Relaxed structures: Cs2SiS3

One point defect at a time was put into Cs2SiS3: Si vacancy; S-on-Si antisite. The perfect cell has 36 atoms. Its lattice was held, and the atoms relaxed.

Cs2SiS3 (C2/m), relaxed in r2SCAN+rVV10:
{"group": "C2/m", "cell": {"a": 13.568, "b": 7.124, "c": 9.83, "beta": 124.88}, "sites": [["Cs", "4i", 0.0781, 0, 0.3568], ["Cs", "4i", 0.2021, 0.5, 0.8134], ["S", "4g", 0, 0.2735, 0], ["S", "4i", 0.108, 0.5, 0.3825], ["S", "4i", 0.2186, 0, 0.7795], ["Si", "4i", 0.1119, 0.5, 0.1749]]}

A neutral Si vacancy in Cs2SiS3 (C2/m), 36-atom cell, spin-polarized, relaxed in HSE06:
35
Lattice="-5.915 0 8.2498 8.0278 0 8.1495 6.9714 10.8418 -0.0501" pbc="T T T"
S 2.556 3.594 1.863
Cs -1.193 0 2.734
S 6.209 7.324 3.036
S 1.846 0 4.623
S 1.753 7.22 5.174
Cs 1.97 3.55 5.311
Cs 8.942 7.291 5.261
S 0.473 0 6.048
S 5.443 3.538 6.443
Cs 4.715 0 6.668
Si 7.496 3.572 6.796
Cs -2.067 3.819 6.84
Cs 4.904 7.023 6.79
Si 0.525 7.269 6.846
S 8.096 1.952 8.158
S 8.015 5.174 8.206
S 1.125 8.89 8.208
S 0.857 1.71 8.322
S 1.043 5.668 8.256
S 7.829 9.132 8.272
Cs -2.592 0 9.491
Si 1.389 0 9.512
Si 8.546 3.557 9.602
Cs 3.98 3.552 9.74
Si 1.575 7.284 9.653
Cs 10.951 7.29 9.69
S 3.478 0 9.929
S 3.612 7.248 10.063
S 7.265 3.518 11.236
Cs -0.006 3.605 11.219
Cs 6.966 7.237 11.168
S 0.245 0 11.296
Cs 2.889 0 13.295
S 2.809 3.622 13.373
S 6.499 7.304 14.643

A neutral Si vacancy in Cs2SiS3 (C2/m), 36-atom cell, spin-polarized, relaxed in PBEsol:
35
Lattice="-5.7482 0 8.0475 7.9034 0 8.0226 6.8258 10.6192 -0.0125" pbc="T T T"
S 2.559 3.511 1.855
Cs -1.164 0 2.696
S 6.06 7.174 3.083
S 1.906 0 4.374
S 1.776 7.058 5.012
Cs 1.964 3.454 5.235
Cs 8.79 7.166 5.222
S 0.584 0 5.867
S 5.315 3.467 6.333
Cs 4.604 0 6.526
Cs 4.857 6.895 6.648
Si 7.374 3.505 6.678
Cs -1.969 3.724 6.661
Si 0.548 7.114 6.69
S 7.972 1.868 8.032
S 1.147 8.752 8.044
S 7.891 5.117 8.087
S 1.065 5.503 8.1
S 7.69 8.91 8.144
S 0.864 1.709 8.157
Cs -2.478 0 9.2
Si 1.394 0 9.355
Si 8.42 3.482 9.479
Si 1.594 7.137 9.491
Cs 3.932 3.498 9.577
Cs 10.758 7.121 9.564
S 3.484 0 9.771
S 3.637 7.108 9.89
Cs 0.045 3.551 10.983
Cs 6.871 7.068 10.971
S 0.236 0 11.134
S 7.137 3.446 11.118
S 2.853 3.561 13.047
Cs 2.88 0 13.074
S 6.392 7.152 14.368

A neutral Si vacancy in Cs2SiS3 (C2/m), 36-atom cell, spin-polarized, relaxed in r2SCAN:
35
Lattice="-5.8007 0 8.1457 7.9974 0 8.1361 6.899 10.8167 -0.0048" pbc="T T T"
S 2.557 3.574 1.868
Cs -1.203 0 2.705
S 6.145 7.309 3.105
S 1.906 0 4.446
S 1.794 7.189 5.118
Cs 2.01 3.524 5.322
Cs 8.909 7.293 5.318
S 0.561 0 5.902
S 5.414 3.535 6.434
Cs 4.682 0 6.62
Cs -1.942 3.776 6.734
Cs 4.957 7.04 6.73
Si 7.467 3.571 6.787
Si 0.568 7.245 6.792
S 8.06 1.94 8.15
S 7.981 5.173 8.208
S 1.082 5.644 8.213
S 1.161 8.877 8.155
S 0.892 1.712 8.278
S 7.791 9.105 8.273
Cs -2.504 0 9.281
Si 1.413 0 9.475
Si 8.517 3.546 9.606
Si 1.618 7.271 9.611
Cs 3.973 3.567 9.712
Cs 10.872 7.25 9.707
S 3.498 0 9.899
S 3.656 7.243 10.009
Cs 0.055 3.618 11.121
Cs 6.954 7.198 11.117
S 7.243 3.508 11.246
S 0.255 0 11.252
Cs 2.926 0 13.262
S 2.893 3.627 13.259
S 6.513 7.282 14.575

A neutral Si vacancy in Cs2SiS3 (C2/m), 36-atom cell, spin-polarized, relaxed in r2SCAN+rVV10:
35
Lattice="-5.66 0 8.037 7.9081 0 8.1016 6.7841 10.6854 0.0323" pbc="T T T"
S 2.551 3.513 1.862
Cs -1.194 0 2.703
S 6.035 7.215 3.152
S 1.893 0 4.381
S 1.831 7.101 5.053
Cs 2.025 3.481 5.287
Cs 8.809 7.204 5.319
S 0.55 0 5.839
S 5.336 3.506 6.394
Cs 4.616 0 6.577
Cs -1.838 3.686 6.64
Cs 4.946 6.999 6.672
Si 0.599 7.153 6.723
Si 7.383 3.533 6.755
S 7.953 1.896 8.121
S 1.109 5.556 8.148
S 1.169 8.789 8.088
S 0.924 1.706 8.196
S 7.893 5.13 8.18
S 7.708 8.979 8.228
Cs -2.425 0 9.116
Si 1.43 0 9.406
Si 1.639 7.187 9.542
Cs 3.962 3.542 9.637
Si 8.423 3.499 9.574
Cs 10.746 7.144 9.67
S 3.507 0 9.84
S 3.675 7.172 9.931
Cs 0.121 3.582 11.017
Cs 6.905 7.104 11.049
S 0.265 0 11.177
S 7.159 3.47 11.221
S 2.955 3.584 13.123
Cs 2.957 0 13.171
S 6.46 7.179 14.463

A neutral S-on-Si antisite in Cs2SiS3 (C2/m), 36-atom cell, relaxed in HSE06:
36
Lattice="-5.915 0 8.2498 8.0278 0 8.1495 6.9714 10.8418 -0.0501" pbc="T T T"
S 2.629 3.583 1.859
Cs -1.161 0 2.588
S 6.297 7.311 3.033
S 1.534 0 4.801
S 1.777 7.188 5.153
Cs 2.054 3.636 5.303
Cs 9.025 7.206 5.253
S -1.53 0 6.008
S 0.422 0 6.455
S 5.485 3.567 6.458
Cs 4.72 0 6.676
Cs 4.926 7.143 6.749
Si 7.541 3.603 6.789
Cs -2.045 3.699 6.799
Si 0.57 7.239 6.84
S 8.165 1.981 8.134
S 8.084 5.195 8.203
S 1.193 8.86 8.184
S 1.112 5.647 8.253
S 1.074 1.742 8.401
S 8.045 9.1 8.351
Cs -2.582 0 9.509
Si 1.526 0 9.595
Si 8.619 3.573 9.592
Si 1.647 7.269 9.642
Cs 11.065 7.254 9.723
Cs 4.094 3.588 9.773
S 3.593 0 10.016
S 3.686 7.259 10.059
S 7.353 3.531 11.232
Cs 0.046 3.636 11.233
Cs 7.017 7.206 11.183
S 0.313 0 11.317
Cs 2.989 0 13.363
S 2.834 3.654 13.352
S 6.541 7.275 14.658

A neutral S-on-Si antisite in Cs2SiS3 (C2/m), 36-atom cell, relaxed in PBEsol:
36
Lattice="-5.7482 0 8.0475 7.9034 0 8.0226 6.8258 10.6192 -0.0125" pbc="T T T"
S 2.627 3.503 1.856
Cs -1.101 0 2.549
S 6.14 7.171 3.073
S 1.606 0 4.626
S 1.8 7.026 4.982
Cs 2.042 3.533 5.231
Cs 8.868 7.086 5.218
S -1.514 0 5.872
S 0.471 0 6.301
S 5.358 3.51 6.343
Cs 4.699 0 6.525
Cs -1.96 3.587 6.627
Cs 4.866 7.032 6.615
Si 7.421 3.541 6.663
Si 0.595 7.078 6.675
S 8.047 1.902 7.995
S 1.221 8.717 8.008
S 7.962 5.14 8.083
S 1.136 5.48 8.095
S 1.053 1.738 8.226
S 7.879 8.881 8.213
Cs -2.483 0 9.295
Si 1.528 0 9.427
Si 8.488 3.497 9.465
Si 1.662 7.122 9.477
Cs 4.043 3.528 9.597
Cs 10.869 7.091 9.584
S 3.601 0 9.82
S 3.704 7.116 9.892
Cs 0.094 3.591 10.997
Cs 6.919 7.028 10.985
S 7.218 3.449 11.108
S 0.331 0 11.162
S 2.878 3.594 13.017
Cs 3.025 0 13.12
S 6.436 7.109 14.378

A neutral S-on-Si antisite in Cs2SiS3 (C2/m), 36-atom cell, relaxed in r2SCAN:
36
Lattice="-5.8007 0 8.1457 7.9974 0 8.1361 6.899 10.8167 -0.0048" pbc="T T T"
S 2.629 3.573 1.882
Cs -1.145 0 2.513
S 6.222 7.317 3.092
S 1.613 0 4.637
S 1.821 7.145 5.089
Cs 2.079 3.59 5.328
Cs 8.978 7.227 5.323
S -1.482 0 5.896
S 0.49 0 6.3
S 5.464 3.567 6.457
Cs 4.758 0 6.614
Cs -1.934 3.657 6.714
Cs 4.965 7.159 6.71
Si 7.522 3.608 6.776
Si 0.623 7.209 6.781
S 8.16 1.976 8.11
S 1.261 8.841 8.115
S 8.057 5.196 8.209
S 1.158 5.62 8.214
S 1.054 1.739 8.363
S 7.953 9.078 8.358
Cs -2.503 0 9.383
Si 1.529 0 9.551
Si 8.592 3.56 9.596
Si 1.693 7.257 9.601
Cs 4.071 3.591 9.743
Cs 10.97 7.226 9.738
S 3.6 0 9.951
S 3.727 7.243 10.023
Cs 0.101 3.67 11.146
Cs 7 7.147 11.141
S 7.321 3.5 11.233
S 0.34 0 11.291
S 2.92 3.671 13.23
Cs 3.061 0 13.307
S 6.563 7.25 14.598

A neutral S-on-Si antisite in Cs2SiS3 (C2/m), 36-atom cell, relaxed in r2SCAN+rVV10:
36
Lattice="-5.66 0 8.037 7.9081 0 8.1016 6.7841 10.6854 0.0323" pbc="T T T"
S 2.623 3.528 1.888
Cs -1.125 0 2.483
S 6.109 7.236 3.139
S 1.643 0 4.54
S 1.861 7.053 5.024
Cs 2.089 3.533 5.3
Cs 8.873 7.152 5.332
S -1.447 0 5.821
S 0.527 0 6.208
S 5.392 3.524 6.422
Cs 4.704 0 6.573
Cs -1.832 3.597 6.638
Si 7.446 3.567 6.745
Si 0.662 7.118 6.713
Cs 4.952 7.089 6.67
S 1.294 8.751 8.044
S 8.078 1.934 8.077
S 7.966 5.153 8.184
S 1.182 5.532 8.152
S 1.057 1.735 8.277
S 7.841 8.95 8.309
Cs -2.444 0 9.254
Si 1.523 0 9.471
Si 1.716 7.171 9.537
Si 8.5 3.515 9.569
Cs 4.05 3.555 9.67
Cs 10.834 7.13 9.702
S 3.588 0 9.879
S 3.747 7.157 9.958
Cs 0.166 3.634 11.047
Cs 6.95 7.051 11.079
S 0.335 0 11.212
S 7.233 3.449 11.208
S 2.985 3.633 13.093
Cs 3.062 0 13.202
S 6.516 7.162 14.491
